Computed properties of Ta2VMoO6 (R3)

This crystal was derived from V3MoO6 (R3) by replacing 66.7% of the V by Ta in an ordered pattern.

Method
VASP relaxed the cell in r2SCAN, with PBE PAW potentials (O, V_sv, Mo_sv, Ta_pv), a 520 eV cutoff, Gaussian smearing of 0.1 eV. A copy was also relaxed with PBEsol (Quantum ESPRESSO).

Computing times, on virtual CPUs of a shared Intel Xeon server
Method | k-points | One run
r2SCAN (VASP) | 8×8×8 | not given
r2SCAN (GPAW) | 8×8×8 | 16 min on 8 CPUs
PBEsol (Quantum ESPRESSO) | 8×8×8 | not given
r2SCAN+rVV10 (VASP) | 8×8×8 | not given
One run is the wall time to compute the 10-atom cell from scratch, at fixed geometry with those k-points, plus any analysis of its bands, orbitals and charges, which differs between methods.

A machine-learned potential finds that this structure, once disturbed, distorts and gains at least 12 meV per atom. r2SCAN often misses the gap of magnetic compounds like this one. The spins were started parallel, and another order may lie lower.

Structure
Trigonal, R3 (No. 146, hexagonal axes), with a = 4.920 Å, c = 15.822 Å
O 9b (0.3334, 0.3256, 0.2555), 9b (0.3529, 0.0037, 0.0785)
V 3a (0, 0, 0.6596)
Ta 3a (0, 0, 0.8389), 3a (0, 0, 0.3375)
Mo 3a (0, 0, 0.1619)

Ta has 6 O at 2.00 to 2.17 Å; V has 6 O at 2.02 to 2.08 Å; Mo has 6 O at 2.17 to 2.20 Å.

Properties
Formation energy (eV/atom): r2SCAN gives −2.376, PBEsol gives −2.190
Spin moment per atom (μB): r2SCAN gives 0.30, PBEsol gives 0.26
Volume per atom (Å³): r2SCAN gives 11.05, PBEsol gives 10.72

It has no band gap in r2SCAN. The machine-learned potential PET-OMat-S has no result, as it relaxes the crystal to another structure.